Relaxed structures: MgCu2O3

Films of MgCu2O3 with (010) faces were cut to different thicknesses. Each has the bulk's composition, and bare surfaces. The in-plane lattice was held at the bulk's, and all atoms relaxed.

MgCu2O3 (Pmmn), relaxed in PBEsol (GPAW):
{"group": "Pmmn", "origin": 2, "cell": {"a": 4.028, "b": 9.346, "c": 3.183}, "sites": [["Cu", "4e", 0.25, 0.5866, 0.8344], ["Mg", "2a", 0.25, 0.25, 0.6247], ["O", "2b", 0.25, 0.75, 0.4782], ["O", "4e", 0.25, 0.0964, 0.1173]]}

The (010) surface of MgCu2O3 (Pmmn), 4.7 Å film, relaxed in PBEsol (GPAW):
6
Lattice="3.1825 0 0 0 4.0287 0 0 0 16.0504" pbc="T T F"
Cu 2.82 0 6.656
O 2.82 2.014 6.662
O 1.229 0 8.025
Mg 1.229 2.014 8.025
Cu 2.82 0 9.394
O 2.82 2.014 9.388

The (010) surface of MgCu2O3 (Pmmn), 9.3 Å film, relaxed in PBEsol (GPAW):
12
Lattice="3.1825 0 0 0 4.0287 0 0 0 20.7175" pbc="T T F"
Cu 2.818 0 6.628
O 2.844 2.014 6.688
O 1.419 0 8.049
Mg 1.231 2.014 7.952
Cu 2.649 0 9.531
O 2.802 2.014 9.495
O 0.381 0 11.223
Cu 0.534 2.014 11.187
O 1.764 2.014 12.668
Mg 1.952 0 12.765
O 0.339 0 14.029
Cu 0.364 2.014 14.09

The (010) surface of MgCu2O3 (Pmmn), 14.0 Å film, relaxed in PBEsol (GPAW):
18
Lattice="3.1825 0 0 0 4.0287 0 0 0 25.3847" pbc="T T F"
Cu 2.837 0 6.618
O 2.851 2.014 6.675
Mg 1.238 2.014 7.926
O 1.397 0 8.037
Cu 2.654 0 9.504
O 2.795 2.014 9.481
Cu 0.506 2.014 11.155
O 0.348 0 11.26
Mg 1.962 0 12.692
O 1.615 2.014 12.692
O 0.348 0 14.125
Cu 0.506 2.014 14.229
Cu 2.654 0 15.88
O 2.795 2.014 15.904
O 1.397 0 17.348
Mg 1.238 2.014 17.459
O 2.851 2.014 18.71
Cu 2.837 0 18.766

The (010) surface of MgCu2O3 (Pmmn), 18.7 Å film, relaxed in PBEsol (GPAW):
24
Lattice="3.1825 0 0 0 4.0287 0 0 0 30.0518" pbc="T T F"
Cu 2.867 0 6.611
O 2.88 2.014 6.668
Mg 1.267 2.014 7.917
O 1.419 0 8.032
Cu 2.689 0 9.492
O 2.824 2.014 9.475
Cu 0.542 2.014 11.144
O 0.38 0 11.257
Mg 1.991 0 12.67
O 1.649 2.014 12.688
O 0.371 0 14.128
Cu 0.526 2.014 14.215
Cu 2.657 0 15.836
O 2.812 2.014 15.924
O 1.534 0 17.363
Mg 1.192 2.014 17.382
O 2.802 2.014 18.795
Cu 2.641 0 18.908
O 0.358 0 20.577
Cu 0.493 2.014 20.56
O 1.764 2.014 22.02
Mg 1.915 0 22.135
O 0.303 0 23.384
Cu 0.316 2.014 23.441
